Relaxed structures: Cd4ZnSe4Te

One point defect at a time was put into Cd4ZnSe4Te: Se vacancy (site 3 of 4); Se vacancy (site 4 of 4); Cd vacancy (site 1 of 4). The perfect cell has 30 atoms. Its lattice was held, and the atoms relaxed.

Cd4ZnSe4Te (Cm), relaxed in PBE (Quantum ESPRESSO):
{"group": "Cm", "cell": {"a": 7.58, "b": 4.376, "c": 18.14, "beta": 98.01}, "sites": [["Cd", "2a", 0.1023, 0.5, 0.8067], ["Cd", "2a", 0.2026, 0, 0.6076], ["Cd", "2a", 0.3027, 0.5, 0.4079], ["Cd", "2a", 0.3933, 0, 0.1802], ["Se", "2a", 0.0526, 0.5, 0.6576], ["Se", "2a", 0.1528, 0, 0.458], ["Se", "2a", 0.344, 0, 0.0323], ["Se", "2a", 0.4523, 0.5, 0.8568], ["Te", "2a", 0.2494, 0.5, 0.2484], ["Zn", "2a", 0.4981, 0.5, 0.9946]]}

A neutral Se vacancy (site 3 of 4) in Cd4ZnSe4Te (Cm), 30-atom cell, relaxed in PBE (Quantum ESPRESSO):
29
Lattice="0 7.5801 0 6.5646 3.7901 0 -2.1882 -1.2634 -17.9637" pbc="T T T"
Zn -2.092 -1.131 -17.757
Zn 0.055 2.558 -17.81
Zn 2.351 6.334 -17.757
Se 0.077 2.571 -15.32
Se 4.509 2.73 -15.244
Se 2.431 6.33 -15.244
Cd 2.322 1.347 -14.511
Cd 0.14 5.127 -14.511
Cd 4.604 5.185 -13.875
Se -0.138 5.117 -11.821
Se 2.175 8.692 -11.821
Cd -0.417 0.335 -11.231
Cd 4.458 7.051 -11.231
Cd 1.663 3.487 -10.761
Se -0.145 0.007 -8.457
Se 4.31 7.451 -8.457
Se 2.083 3.729 -8.185
Cd 2.065 6.354 -7.455
Cd 4.347 9.982 -7.455
Cd -0.159 2.435 -7.267
Te 2.191 6.333 -4.549
Te 4.392 10.101 -4.549
Te 0.018 2.537 -4.421
Cd 4.367 5.048 -3.275
Cd 0.016 5.108 -3.244
Cd 2.244 8.83 -3.244
Se 4.447 5.094 -0.569
Se 0.088 5.137 -0.547
Se 2.305 8.878 -0.547

A neutral Se vacancy (site 4 of 4) in Cd4ZnSe4Te (Cm), 30-atom cell, relaxed in PBE (Quantum ESPRESSO):
29
Lattice="0 7.5801 0 6.5646 3.7901 0 -2.1882 -1.2634 -17.9637" pbc="T T T"
Zn 0.098 2.548 -17.706
Zn 2.256 6.391 -17.706
Se -0.1 2.665 -15.293
Se 2.258 6.161 -15.293
Cd 4.632 4.372 -14.663
Cd -0.463 5.616 -14.663
Cd 1.759 1.016 -14.357
Se 4.365 4.994 -11.928
Se -0.057 5.073 -11.928
Se 2.147 1.24 -11.758
Cd 2.141 3.841 -10.999
Cd 4.397 7.514 -10.999
Cd -0.086 -0.049 -10.857
Se 2.181 3.798 -8.271
Se 4.38 7.57 -8.271
Se 0.006 0.004 -8.177
Cd 4.359 2.516 -7.348
Cd 0.002 2.553 -7.31
Cd 2.213 6.305 -7.31
Te 4.438 2.563 -4.459
Te 0.045 2.57 -4.424
Te 2.248 6.334 -4.424
Cd 2.256 1.302 -3.269
Cd 0.047 5.096 -3.214
Cd 4.437 5.073 -3.214
Se 2.264 1.307 -0.557
Se 0.075 5.141 -0.51
Se 4.49 5.075 -0.51
Zn 0.105 0.061 -0.153

A neutral Cd vacancy (site 1 of 4) in Cd4ZnSe4Te (Cm), 30-atom cell, relaxed in PBE (Quantum ESPRESSO):
29
Lattice="0 7.5801 0 6.5646 3.7901 0 -2.1882 -1.2634 -17.9637" pbc="T T T"
Zn 4.291 2.583 -17.95
Zn 2.194 6.215 -17.95
Zn 0.088 2.577 -17.95
Se -0.003 2.525 -15.431
Se 2.193 6.321 -15.431
Se 4.383 10.109 -15.431
Cd 2.19 1.273 -14.525
Cd 0.009 5.051 -14.525
Cd 4.372 5.051 -14.51
Se 2.188 1.264 -11.812
Se 0 5.053 -11.812
Se 4.375 5.053 -11.791
Cd 2.18 3.785 -10.868
Cd 0.006 7.576 -10.873
Cd 4.376 7.587 -10.873
Se 2.168 3.779 -8.167
Se 0.014 7.57 -8.171
Se 4.375 7.598 -8.171
Cd -0.014 2.519 -7.204
Cd 4.375 2.535 -7.208
Cd 2.195 6.312 -7.208
Te -0.347 2.326 -4.353
Te 4.377 2.918 -4.358
Te 2.527 6.122 -4.358
Cd 2.186 1.263 -3.342
Cd -0.001 5.052 -3.342
Se 4.378 5.054 -0.751
Se 2.191 1.265 -0.651
Se 0.003 5.055 -0.651
